Relaxed structures: TaWSe2Te2

The amount of N in strained TaWSe2Te2 was varied, by putting it in place of one Se atom (next to 3 W) in cells of 24 and 12 atoms. In each cell the atoms and the lattice normal to the strained plane relaxed.

TaWSe2Te2 (P3m1), under +2% of biaxial strain in the (0001) plane, relaxed in optB88-vdW (CP2K):
{"group": "P3m1", "cell": {"a": 3.557, "c": 13.813}, "sites": [["Se", "1a", 0, 0, 0.3825], ["Se", "1c", "2/3", "1/3", 0.6149], ["Ta", "1a", 0, 0, 0.7316], ["Te", "1a", 0, 0, 0.1328], ["Te", "1c", "2/3", "1/3", 0.8713], ["W", "1c", "2/3", "1/3", 0.267]]}

N substituting for Se (next to 3 W) in TaWSe2Te2 (P3m1), under +2% of biaxial strain in the (0001) plane, 12.5% N, relaxed in rev-vdW-DF2 (VASP):
{"group": "P3m1", "cell": {"a": 7.114, "c": 13.367}, "sites": [["N", "1c", "2/3", "1/3", 0.3326], ["Se", "1a", 0, 0, 0.6082], ["Se", "3d", 0.0046, 0.5023, 0.6165], ["Se", "3d", 0.1693, 0.3387, 0.3861], ["Ta", "1c", "2/3", "1/3", 0.7321], ["Ta", "3d", 0.1589, 0.3178, 0.7341], ["Te", "1a", 0, 0, 0.8831], ["Te", "1c", "2/3", "1/3", 0.1132], ["Te", "3d", 0.0008, 0.5004, 0.8743], ["Te", "3d", 0.1679, 0.3357, 0.1377], ["W", "1a", 0, 0, 0.2732], ["W", "3d", 0.5177, 0.0354, 0.2704]]}

N substituting for Se (next to 3 W) in TaWSe2Te2 (P3m1), under +2% of biaxial strain in the (0001) plane, 12.5% N, relaxed in optB88-vdW (CP2K):
{"group": "P3m1", "cell": {"a": 7.114, "c": 13.761}, "sites": [["N", "1c", "2/3", "1/3", 0.3327], ["Se", "1a", 0, 0, 0.6104], ["Se", "3d", 0.0037, 0.5019, 0.6166], ["Se", "3d", 0.1693, 0.3386, 0.3862], ["Ta", "1c", "2/3", "1/3", 0.7306], ["Ta", "3d", 0.1602, 0.3204, 0.7323], ["Te", "1a", 0, 0, 0.8775], ["Te", "1c", "2/3", "1/3", 0.1167], ["Te", "3d", 0.0006, 0.5003, 0.8702], ["Te", "3d", 0.1678, 0.3356, 0.1418], ["W", "1a", 0, 0, 0.2751], ["W", "3d", 0.5184, 0.0367, 0.2719]]}

N substituting for Se (next to 3 W) in TaWSe2Te2 (P3m1), under +2% of biaxial strain in the (0001) plane, 25% N, relaxed in rev-vdW-DF2 (VASP):
12
Lattice="1.7785 3.0805 0 1.7785 -3.0805 0 0 0 -25.2109" pbc="T T T"
Te 1.779 1.027 -24.027
Ta 0 0 -22.12
Se 1.779 1.027 -20.518
Se 0 0 -17.415
W 1.779 1.027 -15.835
Te 0 0 -14.005
Te 1.779 1.027 -10.586
Ta 0 0 -8.681
Se 1.779 1.027 -7.096
N 0 0 -4.732
W 1.779 1.027 -4.113
Te 0 0 -2.137

N substituting for Se (next to 3 W) in TaWSe2Te2 (P3m1), under +2% of biaxial strain in the (0001) plane, 25% N, relaxed in optB88-vdW (CP2K):
12
Lattice="1.7785 3.0805 0 1.7785 -3.0805 0 0 0 -25.9658" pbc="T T T"
Te 1.779 1.027 -24.665
Ta 0 0 -22.738
Se 1.779 1.027 -21.127
Se 0 0 -17.922
W 1.779 1.027 -16.327
Te 0 0 -14.473
Te 1.779 1.027 -10.855
Ta 0 0 -8.93
Se 1.779 1.027 -7.334
N 0 0 -4.906
W 1.779 1.027 -4.272
Te 0 0 -2.246
